Relaxed structures from a DFT study of interstitial Li in GaAs (F-43m)

They can include metastable forms and reference structures, such as a clean host or a free molecule. Learned potentials proposed many of the starting structures, and made any amorphous part.

A periodic cell (As27Ga27Li, charge +1), relaxed in r2SCAN:
55
Lattice="-8.502 0 8.502 0 8.502 8.502 -8.502 8.502 0" pbc="T T T"
Ga -0.046 0.053 0.048
Ga -2.812 2.807 0.045
Ga -5.681 5.678 0.063
Ga -2.81 0.052 2.811
Ga -5.682 2.85 2.848
Ga -0.044 2.805 2.814
Ga -8.509 5.683 2.858
Ga -2.853 5.667 2.855
Ga -5.677 8.498 2.862
As -4.262 4.252 4.267
As -7.089 7.087 4.274
As -9.925 9.924 4.286
Ga -5.681 0.066 5.679
Ga -8.511 2.849 5.676
Ga -2.846 2.848 5.684
Ga -11.303 5.68 5.688
Ga -5.677 5.664 5.681
Ga -0.064 5.677 5.681
Ga -8.501 8.5 5.684
Ga -2.859 8.499 5.679
Ga -5.681 11.308 5.683
As -7.093 4.253 7.096
As -9.921 7.103 7.11
As -4.268 7.088 7.094
As -12.751 9.934 7.111
As -7.105 9.929 7.108
As -9.938 12.758 7.113
Ga -5.676 2.847 8.511
Ga -8.504 5.669 8.504
Ga -2.855 5.682 8.511
Ga -11.344 8.509 8.523
Ga -5.682 8.501 8.502
Ga -8.519 11.345 8.521
As -9.928 4.273 9.932
As -12.754 7.099 9.945
As -7.109 7.104 9.921
As -15.575 9.925 9.938
As -9.936 9.934 9.936
As -4.282 9.926 9.928
As -12.759 12.759 9.928
As -7.109 12.76 9.941
As -9.929 15.586 9.933
Ga -5.688 5.68 11.3
Ga -8.523 8.511 11.342
Ga -11.35 11.346 11.35
As -15.628 12.735 12.742
As -12.739 15.624 12.741
As -9.942 7.101 12.755
As -12.76 9.926 12.763
As -7.111 9.937 12.751
As -9.928 12.76 12.76
Li -14.184 14.239 14.174
As -9.934 9.926 15.578
As -12.738 12.736 15.631
As -15.624 15.624 15.626

A periodic cell (As27Ga27Li, charge +1), relaxed in r2SCAN:
55
Lattice="-8.502 0 8.502 0 8.502 8.502 -8.502 8.502 0" pbc="T T T"
Ga -5.677 2.871 2.824
Ga -8.502 5.678 2.829
Ga -11.304 8.512 2.824
As -4.257 4.269 4.244
As -7.095 7.104 4.235
As -9.923 9.94 4.247
Ga -5.686 5.687 5.643
Ga -8.509 8.51 5.65
Ga -2.84 2.854 5.657
Ga -14.175 8.51 5.695
Li -9.896 4.234 7.078
As -7.108 4.262 7.066
As -9.933 7.093 7.074
As -4.262 7.088 7.07
As -12.754 9.942 7.076
As -7.105 9.936 7.07
As -9.928 12.772 7.073
Ga -5.682 2.843 8.492
Ga -14.174 5.679 8.504
Ga -2.842 5.681 8.488
Ga -16.998 8.507 8.505
Ga -11.353 8.514 8.496
Ga -5.679 8.515 8.457
Ga -8.517 11.352 8.486
Ga -8.436 5.757 8.565
Ga -2.912 11.276 8.559
As -9.929 4.266 9.9
As -12.765 7.104 9.909
As -15.592 9.934 9.91
As -9.931 9.938 9.901
As -4.293 9.886 9.949
As -12.755 12.76 9.9
As -7.1 12.763 9.905
As -9.92 15.588 9.907
As -7.047 7.139 9.957
Ga -8.506 2.841 11.322
Ga -11.356 5.688 11.32
Ga -14.18 8.517 11.323
Ga -8.549 8.513 11.326
Ga -11.353 11.339 11.326
Ga -14.177 14.139 11.325
As -9.935 7.09 12.748
As -12.767 9.931 12.74
As -7.051 9.88 12.704
As -12.804 15.639 12.697
As -15.601 12.76 12.75
As -9.928 12.758 12.752
Ga -11.362 8.509 14.149
Ga -8.45 11.256 14.086
Ga -11.424 14.254 14.089
Ga -8.512 5.681 14.161
Ga -14.18 11.339 14.156
As -9.927 9.923 15.582
As -12.751 12.759 15.582
As -15.594 15.589 15.584

A periodic cell (As64Ga64Li, charge +1), relaxed in r2SCAN:
129
Lattice="-11.336 0 11.336 0 11.336 11.336 -11.336 11.336 0" pbc="T T T"
Ga -0.041 0.044 0.041
Ga -2.835 2.837 0.004
Ga -5.63 5.635 0.038
Ga -8.503 8.504 0.056
Ga -2.834 0.008 2.835
Ga -5.665 2.837 2.834
Ga -0.003 2.836 2.836
Ga -8.499 5.671 2.847
Ga -2.834 5.665 2.835
Ga -11.337 8.508 2.847
Ga -5.668 8.502 2.846
Ga -8.504 11.339 2.848
As -4.251 4.252 4.251
As -7.084 7.088 4.258
As -9.918 9.921 4.258
As -12.753 12.756 4.252
Ga -5.628 0.044 5.628
Ga -0.039 5.634 5.63
Ga -8.501 2.849 5.667
Ga -2.833 2.837 5.666
Ga -11.335 5.673 5.67
Ga -5.668 5.668 5.669
Ga -14.159 8.508 5.668
Ga -8.502 8.504 5.674
Ga -2.846 8.503 5.669
Ga -11.337 11.339 5.669
Ga -5.67 11.336 5.67
Ga -8.505 14.161 5.669
As -7.087 4.257 7.087
As -9.919 7.087 7.085
As -4.257 7.088 7.085
As -12.747 9.92 7.087
As -7.084 9.921 7.085
As -9.918 12.749 7.087
As -15.581 12.762 7.095
As -12.758 15.585 7.094
Ga -8.502 0.059 8.503
Ga -11.338 2.849 8.504
Ga -5.667 2.849 8.501
Ga -14.159 5.67 8.506
Ga -8.502 5.675 8.503
Ga -2.847 5.67 8.5
Ga -16.949 8.504 8.502
Ga -11.331 8.504 8.503
Ga -5.673 8.504 8.502
Ga -0.055 8.504 8.504
Ga -14.158 11.339 8.501
Ga -8.502 11.332 8.503
Ga -2.847 11.339 8.505
Ga -11.337 14.161 8.501
Ga -5.668 14.161 8.505
Ga -8.503 16.953 8.503
As -9.918 4.257 9.918
As -12.747 7.087 9.92
As -7.085 7.087 9.92
As -15.574 9.93 9.928
As -9.92 9.921 9.92
As -4.257 9.92 9.918
As -7.086 12.749 9.919
As -18.413 12.769 9.928
As -12.753 12.756 9.925
As -15.586 15.589 9.925
As -9.928 15.577 9.929
As -12.768 18.415 9.929
Ga -8.504 2.849 11.338
Ga -11.336 5.668 11.337
Ga -5.67 5.673 11.335
Ga -14.159 8.502 11.337
Ga -8.503 8.504 11.331
Ga -2.847 8.508 11.338
Ga -17.002 11.34 11.339
Ga -11.335 11.336 11.336
Ga -5.668 11.339 11.337
Ga -14.17 14.173 11.339
Ga -8.5 14.161 11.337
Ga -11.338 17.006 11.339
As -9.92 7.087 12.747
As -7.086 9.92 12.747
As -12.753 4.251 12.754
As -15.581 7.096 12.76
As -18.414 9.93 12.766
As -12.754 9.925 12.754
As -21.246 12.761 12.76
As -15.588 12.755 12.753
As -9.924 12.756 12.754
As -4.251 12.756 12.754
As -18.416 15.59 12.754
As -12.752 15.592 12.753
As -7.093 15.585 12.759
As -15.587 18.42 12.754
As -9.928 18.416 12.769
As -12.76 21.249 12.76
Ga -8.505 5.67 14.158
Ga -11.337 8.502 14.159
Ga -5.668 8.508 14.159
Ga -14.171 11.34 14.171
Ga -8.501 11.339 14.158
Ga -17.003 14.173 14.172
Ga -11.339 14.173 14.17
Ga -14.171 17.006 14.171
As -12.759 7.096 15.581
As -15.586 9.925 15.587
As -9.927 9.93 15.575
As -18.416 12.756 15.588
As -12.753 12.755 15.588
As -7.095 12.762 15.581
As -21.246 15.584 15.583
As -15.588 15.591 15.589
As -9.924 15.59 15.586
As -18.413 18.415 15.573
As -12.754 18.42 15.588
As -15.581 21.249 15.581
Ga -8.502 8.504 16.949
Ga -11.339 11.341 17.003
Ga -14.171 14.173 17.003
Ga -17.003 17.005 17.003
As -12.766 9.93 18.414
As -15.587 12.756 18.417
As -9.928 12.769 18.413
As -18.413 15.576 18.413
As -12.754 15.59 18.416
As -21.28 18.398 18.397
As -15.573 18.415 18.413
As -18.393 21.285 18.393
Li -19.84 19.875 19.833
As -12.759 12.761 21.246
As -15.583 15.585 21.247
As -18.397 18.399 21.28
As -21.283 21.285 21.284

A periodic cell (As27Ga27Li, charge +1), relaxed in HSE06:
55
Lattice="-8.502 0 8.502 0 8.502 8.502 -8.502 8.502 0" pbc="T T T"
Ga -0.046 0.053 0.048
Ga -2.812 2.807 0.045
Ga -5.681 5.678 0.063
Ga -2.81 0.052 2.811
Ga -5.682 2.85 2.848
Ga -0.044 2.805 2.814
Ga -8.509 5.683 2.858
Ga -2.853 5.667 2.855
Ga -5.677 8.498 2.862
As -4.262 4.252 4.267
As -7.089 7.087 4.274
As -9.925 9.924 4.286
Ga -5.681 0.066 5.679
Ga -8.511 2.849 5.676
Ga -2.846 2.848 5.684
Ga -11.303 5.68 5.688
Ga -5.677 5.664 5.681
Ga -0.064 5.677 5.681
Ga -8.501 8.5 5.684
Ga -2.859 8.499 5.679
Ga -5.681 11.308 5.683
As -7.093 4.253 7.096
As -9.921 7.103 7.11
As -4.268 7.088 7.094
As -12.751 9.934 7.111
As -7.105 9.929 7.108
As -9.938 12.758 7.113
Ga -5.676 2.847 8.511
Ga -8.504 5.669 8.504
Ga -2.855 5.682 8.511
Ga -11.344 8.509 8.523
Ga -5.682 8.501 8.502
Ga -8.519 11.345 8.521
As -9.928 4.273 9.932
As -12.754 7.099 9.945
As -7.109 7.104 9.921
As -15.575 9.925 9.938
As -9.936 9.934 9.936
As -4.282 9.926 9.928
As -12.759 12.759 9.928
As -7.109 12.76 9.941
As -9.929 15.586 9.933
Ga -5.688 5.68 11.3
Ga -8.523 8.511 11.342
Ga -11.35 11.346 11.35
As -15.628 12.735 12.742
As -12.739 15.624 12.741
As -9.942 7.101 12.755
As -12.76 9.926 12.763
As -7.111 9.937 12.751
As -9.928 12.76 12.76
Li -14.184 14.239 14.174
As -9.934 9.926 15.578
As -12.738 12.736 15.631
As -15.624 15.624 15.626

A periodic cell (As27Ga27Li, net moment 1 μB), relaxed in HSE06:
55
Lattice="-8.502 0 8.502 0 8.502 8.502 -8.502 8.502 0" pbc="T T T"
Ga -0.042 0.032 0.049
Ga -2.809 2.802 0.049
Ga -5.68 5.669 0.062
Ga -2.807 0.033 2.817
Ga -0.037 2.814 2.822
Ga -5.68 2.841 2.852
Ga -8.511 5.676 2.85
Ga -2.85 5.675 2.854
Ga -5.68 8.507 2.856
As -4.268 4.26 4.263
As -7.099 7.093 4.263
As -9.929 9.93 4.273
Ga -5.678 0.054 5.683
Ga -8.511 2.843 5.68
Ga -2.85 2.849 5.68
Ga -11.299 5.671 5.681
Ga -5.68 5.676 5.682
Ga -0.059 5.674 5.688
Ga -8.506 8.506 5.682
Ga -2.85 8.505 5.687
Ga -5.675 11.302 5.69
As -7.1 4.26 7.093
As -9.927 7.103 7.103
As -4.266 7.093 7.097
As -12.76 9.938 7.105
As -7.105 9.924 7.106
As -9.944 12.756 7.106
Ga -5.682 2.85 8.512
Ga -8.507 5.676 8.511
Ga -2.848 5.679 8.515
Ga -11.346 8.513 8.519
Ga -5.676 8.505 8.514
Ga -8.516 11.344 8.52
As -9.93 4.272 9.932
As -12.762 7.102 9.938
As -7.107 7.103 9.924
As -15.591 9.929 9.932
As -9.935 9.932 9.931
As -4.275 9.929 9.934
As -12.761 12.758 9.923
As -7.107 12.758 9.94
As -9.932 15.593 9.931
Ga -5.677 5.676 11.305
Ga -8.518 8.513 11.349
Ga -11.347 11.344 11.35
As -15.623 12.741 12.746
As -12.744 15.626 12.74
As -9.941 7.102 12.759
As -12.761 9.925 12.761
As -7.107 9.937 12.758
As -9.925 12.76 12.756
Li -14.184 14.227 14.176
As -9.929 9.93 15.588
As -12.738 12.741 15.627
As -15.624 15.623 15.621

A periodic cell (As27Ga27Li, charge +1), relaxed in DD-RSH-CAM:
55
Lattice="-8.502 0 8.502 0 8.502 8.502 -8.502 8.502 0" pbc="T T T"
Ga -0.046 0.053 0.048
Ga -2.812 2.807 0.045
Ga -5.681 5.678 0.063
Ga -2.81 0.052 2.811
Ga -5.682 2.85 2.848
Ga -0.044 2.805 2.814
Ga -8.509 5.683 2.858
Ga -2.853 5.667 2.855
Ga -5.677 8.498 2.862
As -4.262 4.252 4.267
As -7.089 7.087 4.274
As -9.925 9.924 4.286
Ga -5.681 0.066 5.679
Ga -8.511 2.849 5.676
Ga -2.846 2.848 5.684
Ga -11.303 5.68 5.688
Ga -5.677 5.664 5.681
Ga -0.064 5.677 5.681
Ga -8.501 8.5 5.684
Ga -2.859 8.499 5.679
Ga -5.681 11.308 5.683
As -7.093 4.253 7.096
As -9.921 7.103 7.11
As -4.268 7.088 7.094
As -12.751 9.934 7.111
As -7.105 9.929 7.108
As -9.938 12.758 7.113
Ga -5.676 2.847 8.511
Ga -8.504 5.669 8.504
Ga -2.855 5.682 8.511
Ga -11.344 8.509 8.523
Ga -5.682 8.501 8.502
Ga -8.519 11.345 8.521
As -9.928 4.273 9.932
As -12.754 7.099 9.945
As -7.109 7.104 9.921
As -15.575 9.925 9.938
As -9.936 9.934 9.936
As -4.282 9.926 9.928
As -12.759 12.759 9.928
As -7.109 12.76 9.941
As -9.929 15.586 9.933
Ga -5.688 5.68 11.3
Ga -8.523 8.511 11.342
Ga -11.35 11.346 11.35
As -15.628 12.735 12.742
As -12.739 15.624 12.741
As -9.942 7.101 12.755
As -12.76 9.926 12.763
As -7.111 9.937 12.751
As -9.928 12.76 12.76
Li -14.184 14.239 14.174
As -9.934 9.926 15.578
As -12.738 12.736 15.631
As -15.624 15.624 15.626

A periodic cell (As27Ga27Li, net moment 1 μB), relaxed in DD-RSH-CAM:
55
Lattice="-8.502 0 8.502 0 8.502 8.502 -8.502 8.502 0" pbc="T T T"
Ga -0.048 0.024 0.048
Ga -2.809 2.799 0.049
Ga -5.685 5.666 0.06
Ga -2.807 0.025 2.812
Ga -5.683 2.839 2.849
Ga -0.043 2.813 2.816
Ga -8.516 5.674 2.845
Ga -2.852 5.676 2.853
Ga -5.683 8.508 2.852
As -4.268 4.26 4.264
As -7.099 7.092 4.262
As -9.931 9.932 4.271
Ga -5.681 0.043 5.68
Ga -8.514 2.841 5.676
Ga -2.849 2.848 5.681
Ga -11.301 5.669 5.676
Ga -5.681 5.677 5.681
Ga -0.059 5.674 5.689
Ga -8.51 8.508 5.679
Ga -2.847 8.506 5.689
Ga -5.675 11.302 5.69
As -7.099 4.26 7.093
As -9.926 7.104 7.101
As -4.264 7.092 7.1
As -12.762 9.937 7.103
As -7.104 9.924 7.108
As -9.941 12.758 7.109
Ga -5.682 2.849 8.512
Ga -8.509 5.678 8.508
Ga -2.846 5.678 8.518
Ga -11.348 8.514 8.517
Ga -5.674 8.505 8.516
Ga -8.517 11.343 8.521
As -9.931 4.278 9.931
As -12.763 7.102 9.938
As -7.105 7.102 9.926
As -15.592 9.93 9.93
As -9.934 9.932 9.933
As -4.272 9.933 9.939
As -12.759 12.759 9.926
As -7.106 12.761 9.942
As -9.929 15.597 9.933
Ga -5.676 5.676 11.306
Ga -8.518 8.512 11.349
Ga -11.345 11.343 11.35
As -15.623 12.742 12.747
As -12.742 15.63 12.743
As -9.94 7.102 12.762
As -12.759 9.925 12.762
As -7.104 9.938 12.76
As -9.922 12.763 12.756
Li -14.183 14.227 14.178
As -9.925 9.934 15.589
As -12.735 12.745 15.63
As -15.621 15.628 15.623
